Zr2Mo3WN6 (Cm)

This crystal was modelled from ZrMo2N3 (Cmc21; itself made from MoN by substitution) by replacing 25% of the Mo by W in an ordered pattern.

Method
We optimised the atoms and lattice with plane-wave r2SCAN in VASP, keeping the symmetry. For comparison we relaxed it with PBEsol (VASP) and the machine-learned potential PET-MAD-S 1.6.

Computing times, on virtual CPUs of a shared Intel Xeon server
Method | k-points | One run
r2SCAN (VASP) | 10×5×10 | 4 min on 8 CPUs
PBEsol (VASP) | 10×5×10 | 3.6 min on 4 CPUs
PET-MAD-S 1.6 | n/a | under 1 s on 1 CPU
One run is the wall time to compute the 12-atom cell from scratch, at fixed geometry with those k-points, plus any analysis of its bands, orbitals and charges, which differs between methods.

The density of states is a broadened average over interpolated bands, and can be 20% or more from the value at the Fermi level itself.

Properties
Property | r2SCAN | PBEsol | PET-MAD-S 1.6
Formation energy (eV/atom) | −0.855 | −0.922 | −0.847
Volume per atom (Å³) | 10.80 | 10.55 | 10.86
Bulk modulus (GPa) | n/a | n/a | 261
Density of states within 0.4 eV of E_F (states/eV per atom) | 0.28 | 0.30 | n/a

It has no band gap in r2SCAN.

Stability
At 0 K, PET-MAD-S 1.6 finds it unstable, with imaginary vibration in a supercell of 24 atoms (down to 164i cm⁻¹).

Structure
The crystal is monoclinic (Cm). Its primitive cell in fractional coordinates:
a, b, c = 2.965, 5.785, 7.698 Å; α, β, γ = 89.8°, 78.9°, 90°
N 0.3877 0.7501 0.2247
N 0.948 0.2532 0.1041
N 0.0511 0.75 0.8978
N 0.611 0.2532 0.778
N 0.7212 0.7569 0.5576
N 0.2822 0.2377 0.4355
Zr 0.8305 0.4988 0.3389
Zr 0.1652 0.0013 0.6695
W 0.8426 0.9994 0.3148
Mo 0.5065 0.4985 0.9869
Mo 0.4942 0.9986 0.0115
Mo 0.1597 0.5024 0.6806